Relaxed structures: Sn4SiGe5

In Sn4SiGe5, one Sn atom in 12 (site 2 of 4) was replaced by In, Sb or Bi. All runs used one cell of 30 atoms, in which the atoms and the lattice relaxed.

Sn4SiGe5 (Cm), relaxed in HSE06:
{"group": "Cm", "cell": {"a": 14.094, "b": 4.237, "c": 10.434, "beta": 119.36}, "sites": [["Ge", "2a", 0.0849, 0.5, 0.3823], ["Ge", "2a", 0.217, 0, 0.0719], ["Ge", "2a", 0.3927, 0, 0.6013], ["Ge", "2a", 0.4071, 0, 0.8458], ["Ge", "2a", 0.4917, 0.5, 0.2479], ["Si", "2a", 0.305, 0.5, 0.2009], ["Sn", "2a", 0.0083, 0, 0.0039], ["Sn", "2a", 0.0912, 0.5, 0.6394], ["Sn", "2a", 0.2103, 0, 0.814], ["Sn", "2a", 0.2918, 0.5, 0.4427]]}

In substituting for Sn (site 2 of 4) in Sn4SiGe5 (Cm), 1 in 12, relaxed in r2SCAN:
30
Lattice="-7.0634 -6.2901 -0.0119 -7.0634 6.2901 -0.0119 5.1218 0 -9.1429" pbc="T T T"
Sn -1.831 -2.097 -9.114
Sn -8.91 -0.009 -9.099
Sn -1.847 2.106 -9.087
Ge 0.76 -2.097 -8.487
Ge -6.303 -0.015 -8.509
Ge 0.76 2.111 -8.497
Si -5.712 -2.097 -7.315
Si 1.331 0.013 -7.311
Si -5.732 2.084 -7.323
Ge -3.328 -2.097 -6.908
Ge 3.712 -0.014 -6.864
Ge -3.352 2.111 -6.876
Ge -2.695 -4.194 -5.669
Ge -2.695 0.001 -5.669
Ge -2.675 4.193 -5.662
In -7.152 -2.097 -5.15
Sn -0.086 0.017 -5.09
Sn -7.149 2.079 -5.101
Ge -6.552 -4.16 -3.648
Ge -6.552 -0.034 -3.648
Ge -6.546 4.193 -3.645
Sn -3.942 4.193 -3.352
Sn -3.959 -4.209 -3.343
Sn -3.959 0.016 -3.343
Sn -3.136 -2.097 -1.696
Sn -10.175 -0.003 -1.7
Sn -3.111 2.1 -1.688
Ge -7.563 -4.209 -1.424
Ge -7.563 0.016 -1.424
Ge -7.592 4.193 -1.427

In substituting for Sn (site 2 of 4) in Sn4SiGe5 (Cm), 1 in 12, relaxed in PBEsol:
30
Lattice="-7.0478 -6.2723 -0.0125 -7.0478 6.2723 -0.0125 5.1096 0 -9.1273" pbc="T T T"
Sn -1.828 -2.091 -9.097
Sn -8.893 -0.011 -9.08
Sn -1.845 2.101 -9.067
Ge 0.757 -2.091 -8.469
Ge -6.292 -0.015 -8.492
Ge 0.756 2.106 -8.48
Si -5.702 -2.091 -7.303
Si 1.325 0.013 -7.3
Si -5.723 2.078 -7.312
Ge -3.321 -2.091 -6.897
Ge -3.347 2.105 -6.862
Ge 3.701 -0.014 -6.85
Ge -2.686 -4.182 -5.663
Ge -2.686 0 -5.663
Ge -2.665 4.182 -5.654
In -7.137 -2.091 -5.15
Sn -0.083 0.018 -5.084
Sn -7.131 2.072 -5.096
Ge -6.539 -4.141 -3.649
Ge -6.539 -0.041 -3.649
Ge -6.532 4.182 -3.642
Sn -3.948 -4.199 -3.34
Sn -3.948 0.017 -3.34
Sn -3.931 4.182 -3.347
Sn -3.133 -2.091 -1.691
Sn -10.153 -0.003 -1.694
Sn -3.105 2.093 -1.681
Ge -7.544 -4.198 -1.422
Ge -7.544 0.017 -1.422
Ge -7.576 4.182 -1.425

In substituting for Sn (site 2 of 4) in Sn4SiGe5 (Cm), 1 in 12, relaxed in HSE06:
30
Lattice="-7.0676 -6.2829 -0.011 -7.0676 6.2829 -0.011 5.1259 0 -9.1503" pbc="T T T"
Sn -1.833 -2.094 -9.119
Sn -8.918 -0.01 -9.102
Sn -1.85 2.104 -9.091
Ge 0.757 -2.094 -8.497
Ge -6.31 -0.015 -8.519
Ge 0.758 2.11 -8.508
Si -5.716 -2.094 -7.32
Si 1.33 0.013 -7.317
Si -5.737 2.081 -7.328
Ge -3.328 -2.094 -6.914
Ge 3.714 -0.014 -6.87
Ge -3.354 2.108 -6.881
Ge -2.692 -4.189 -5.67
Ge -2.692 0.001 -5.67
Ge -2.675 4.189 -5.662
In -7.154 -2.094 -5.155
Sn -0.082 0.017 -5.096
Sn -7.149 2.077 -5.107
Ge -6.551 -4.156 -3.649
Ge -6.551 -0.032 -3.649
Ge -6.547 4.189 -3.647
Sn -3.945 4.189 -3.355
Sn -3.959 -4.205 -3.347
Sn -3.959 0.016 -3.347
Sn -3.137 -2.094 -1.694
Sn -10.18 -0.003 -1.697
Sn -3.112 2.097 -1.686
Ge -7.569 -4.206 -1.424
Ge -7.569 0.017 -1.424
Ge -7.599 4.189 -1.427

Sb substituting for Sn (site 2 of 4) in Sn4SiGe5 (Cm), 1 in 12, relaxed in r2SCAN:
30
Lattice="-7.0533 -6.415 0.0001 -7.0533 6.415 0.0001 5.1298 0 -9.0777" pbc="T T T"
Sn -8.869 0.004 -9.057
Sn -1.816 2.134 -9.057
Sn -1.822 -2.138 -9.028
Ge 0.78 -2.138 -8.401
Ge -6.282 0.015 -8.392
Ge 0.771 2.123 -8.392
Si -5.699 -2.138 -7.294
Si 1.361 -0.013 -7.265
Si -5.693 2.151 -7.265
Ge -3.32 -2.138 -6.809
Ge 3.749 0.018 -6.84
Ge -3.305 2.12 -6.839
Ge -2.702 -4.276 -5.622
Ge -2.702 -0.001 -5.622
Ge -2.736 4.277 -5.636
Sb -7.131 -2.138 -5.06
Sn -0.09 -0.015 -5.086
Sn -7.143 2.153 -5.086
Ge -6.51 -4.315 -3.608
Ge -6.51 0.039 -3.608
Ge -6.525 4.277 -3.625
Sn -3.895 -4.267 -3.266
Sn -3.895 -0.01 -3.266
Sn -3.918 4.277 -3.26
Sn -3.127 -2.138 -1.671
Sn -10.202 -0.003 -1.675
Sn -3.149 2.142 -1.675
Ge -7.585 -4.261 -1.391
Ge -7.585 -0.016 -1.391
Ge -7.561 4.277 -1.397

Sb substituting for Sn (site 2 of 4) in Sn4SiGe5 (Cm), 1 in 12, relaxed in PBEsol:
30
Lattice="-7.0398 -6.3932 0.0031 -7.0398 6.3932 0.0031 5.1239 0 -9.06" pbc="T T T"
Sn -1.816 -2.131 -9.003
Sn -8.845 0.006 -9.033
Sn -1.806 2.125 -9.036
Ge 0.779 -2.131 -8.38
Ge -6.268 0.017 -8.365
Ge 0.772 2.114 -8.368
Si -5.687 -2.131 -7.275
Si 1.362 -0.015 -7.248
Si -5.678 2.146 -7.245
Ge -3.312 -2.131 -6.792
Ge 3.746 0.017 -6.83
Ge -3.294 2.114 -6.827
Ge -2.694 -4.262 -5.61
Ge -2.694 0 -5.61
Ge -2.725 4.262 -5.625
Sb -7.115 -2.131 -5.051
Sn -0.088 -0.014 -5.08
Sn -7.128 2.145 -5.077
Ge -6.495 -4.301 -3.601
Ge -6.495 0.038 -3.601
Ge -6.509 4.262 -3.618
Sn -3.885 -4.25 -3.258
Sn -3.885 -0.012 -3.258
Sn -3.906 4.262 -3.254
Sn -3.118 -2.131 -1.659
Sn -10.186 -0.003 -1.661
Sn -3.147 2.134 -1.664
Ge -7.573 -4.245 -1.386
Ge -7.573 -0.017 -1.386
Ge -7.542 4.262 -1.391

Sb substituting for Sn (site 2 of 4) in Sn4SiGe5 (Cm), 1 in 12, relaxed in HSE06:
30
Lattice="-7.0538 -6.4137 0.0001 -7.0538 6.4137 0.0001 5.1302 0 -9.0764" pbc="T T T"
Sn -8.873 0.005 -9.057
Sn -1.819 2.133 -9.058
Sn -1.826 -2.138 -9.027
Ge 0.776 -2.138 -8.404
Ge -6.287 0.016 -8.395
Ge 0.767 2.122 -8.395
Si -5.704 -2.138 -7.291
Si 1.358 -0.013 -7.264
Si -5.695 2.151 -7.264
Ge -3.32 -2.138 -6.806
Ge 3.751 0.018 -6.838
Ge -3.303 2.12 -6.838
Ge -2.698 -4.275 -5.616
Ge -2.698 -0.001 -5.616
Ge -2.731 4.276 -5.63
Sb -7.127 -2.138 -5.06
Sn -0.086 -0.015 -5.086
Sn -7.14 2.152 -5.086
Ge -6.507 -4.312 -3.611
Ge -6.507 0.037 -3.611
Ge -6.521 4.276 -3.627
Sn -3.893 -4.266 -3.262
Sn -3.893 -0.01 -3.262
Sn -3.915 4.276 -3.256
Sn -3.129 -2.138 -1.672
Sn -10.205 -0.003 -1.676
Sn -3.152 2.141 -1.676
Ge -7.589 -4.259 -1.391
Ge -7.589 -0.017 -1.391
Ge -7.564 4.276 -1.397

Bi substituting for Sn (site 2 of 4) in Sn4SiGe5 (Cm), 1 in 12, relaxed in r2SCAN:
30
Lattice="-7.0772 -6.4165 -0.0019 -7.0772 6.4165 -0.0019 5.1445 0 -9.1091" pbc="T T T"
Sn -1.806 -2.139 -9.067
Sn -8.909 -0.014 -9.08
Sn -1.832 2.152 -9.078
Ge -6.305 0.008 -8.455
Ge 0.772 2.131 -8.453
Ge 0.788 -2.139 -8.43
Si -5.676 -2.139 -7.379
Si 1.353 0.001 -7.293
Si -5.724 2.138 -7.295
Ge -3.312 -2.139 -6.856
Ge 3.739 0.017 -6.863
Ge -3.338 2.122 -6.865
Ge -2.824 4.278 -5.657
Ge -2.711 -4.277 -5.644
Ge -2.711 -0.001 -5.644
Bi -7.165 -2.139 -5.077
Sn -0.092 -0.02 -5.099
Sn -7.169 2.159 -5.101
Ge -6.514 -4.37 -3.581
Ge -6.514 0.092 -3.581
Ge -6.56 4.278 -3.634
Sn -3.901 -4.273 -3.281
Sn -3.901 -0.005 -3.281
Sn -3.952 4.278 -3.263
Sn -3.15 -2.139 -1.679
Sn -10.216 -0.002 -1.697
Sn -3.138 2.14 -1.695
Ge -7.598 -4.275 -1.376
Ge -7.598 -0.002 -1.376
Ge -7.608 4.278 -1.41

Bi substituting for Sn (site 2 of 4) in Sn4SiGe5 (Cm), 1 in 12, relaxed in PBEsol:
30
Lattice="-7.0608 -6.4002 0.0014 -7.0608 6.4002 0.0014 5.137 0 -9.0874" pbc="T T T"
Sn -8.882 -0.013 -9.051
Sn -1.821 2.146 -9.052
Sn -1.799 -2.133 -9.038
Ge 0.789 -2.133 -8.402
Ge -6.288 0.01 -8.422
Ge 0.773 2.123 -8.424
Si -5.664 -2.133 -7.356
Si 1.354 -0.001 -7.274
Si -5.707 2.134 -7.273
Ge -3.303 -2.133 -6.835
Ge 3.736 0.017 -6.849
Ge -3.324 2.116 -6.848
Ge -2.702 -4.266 -5.631
Ge -2.702 -0.001 -5.631
Ge -2.811 4.267 -5.643
Bi -7.145 -2.133 -5.064
Sn -0.09 -0.021 -5.093
Sn -7.151 2.154 -5.091
Ge -6.498 -4.359 -3.573
Ge -6.498 0.092 -3.573
Ge -6.541 4.267 -3.626
Sn -3.888 -4.26 -3.272
Sn -3.888 -0.007 -3.272
Sn -3.938 4.267 -3.253
Sn -3.142 -2.133 -1.666
Sn -10.195 -0.001 -1.682
Sn -3.135 2.134 -1.683
Ge -7.582 -4.263 -1.368
Ge -7.582 -0.004 -1.368
Ge -7.588 4.267 -1.403

Bi substituting for Sn (site 2 of 4) in Sn4SiGe5 (Cm), 1 in 12, relaxed in HSE06:
30
Lattice="-7.0779 -6.4142 -0.0021 -7.0779 6.4142 -0.0021 5.1448 0 -9.108" pbc="T T T"
Sn -1.811 -2.138 -9.066
Sn -8.913 -0.013 -9.081
Sn -1.836 2.151 -9.079
Ge -6.311 0.008 -8.458
Ge 0.767 2.13 -8.455
Ge 0.784 -2.138 -8.434
Si -5.683 -2.138 -7.373
Si 1.351 0 -7.292
Si -5.727 2.138 -7.294
Ge -3.312 -2.138 -6.853
Ge 3.742 0.018 -6.863
Ge -3.336 2.12 -6.865
Ge -2.817 4.276 -5.651
Ge -2.707 -4.275 -5.638
Ge -2.707 -0.001 -5.638
Bi -7.162 -2.138 -5.076
Sn -0.088 -0.02 -5.1
Sn -7.166 2.158 -5.102
Ge -6.511 -4.365 -3.586
Ge -6.511 0.089 -3.586
Ge -6.556 4.276 -3.636
Sn -3.899 -4.272 -3.277
Sn -3.899 -0.004 -3.277
Sn -3.95 4.276 -3.26
Sn -3.152 -2.138 -1.681
Sn -10.219 -0.003 -1.698
Sn -3.141 2.141 -1.695
Ge -7.602 -4.272 -1.378
Ge -7.602 -0.004 -1.378
Ge -7.612 4.276 -1.409
